Computed properties of Sc2InGaS6 (P-3m1)

Sc2InGaS6 was modelled from Sc2InGaO6 (P-3m1; itself made from ScInO3 by substitution) by replacing O by S.

ABINIT relaxed the cell in PBE, with PseudoDojo v0.4.1 norm-conserving pseudopotentials, a 47 Ha cutoff and 0.02 eV Gaussian smearing. That geometry also served for r2SCAN (GPAW) and PW91 (GPAW). A copy was also relaxed with the machine-learned potential SevenNet-l3i5.

Computing times, on virtual CPUs of a shared server
Method | k-points | One run
PBE (ABINIT) | 7×7×2 | not given
PW91 (GPAW) | 7×7×2 | 7.5 min on 2 CPUs
r2SCAN (GPAW) | 7×7×2 | 13 min on 6 CPUs
SevenNet-l3i5 | n/a | under 1 s on 1 CPU
One run is the wall time to compute the 10-atom cell from scratch, at fixed geometry with those k-points, plus any analysis of its bands, orbitals and charges, which differs between methods.

A machine-learned potential finds that this structure, once disturbed, distorts and gains at least 105 meV per atom. The formation energy's elemental references include the S8 molecule.

The crystal is trigonal (P-3m1). Its primitive cell in extended XYZ format, in Å:
10
Lattice="4.1191 0 0 -2.0596 3.5673 0 0 0 15.5475" pbc="T T T"
S 0 0 11.586
S 0 0 3.962
S 2.06 1.189 1.331
S 2.06 1.189 6.581
S 0 2.378 14.216
S 0 2.378 8.967
Sc 2.06 1.189 3.955
Sc 0 2.378 11.593
Ga 0 0 7.774
In 0 0 0

Sc has 5 S at 2.38 to 2.63 Å; In has 6 S at 2.73 Å; Ga has 6 S at 2.66 Å.

At 0 K, SevenNet-l3i5 finds it unstable against strain.

Band gap (eV): r2SCAN gives 0.71, PW91 gives 0.37
Formation energy (eV/atom): PBE gives −1.043, SevenNet-l3i5 gives −1.018
Volume per atom (Å³): PBE gives 22.85, SevenNet-l3i5 gives 22.89
Harmonic-mean electron mass (m_e): PW91 gives 0.126
Harmonic-mean hole mass (m_e): PW91 gives 0.16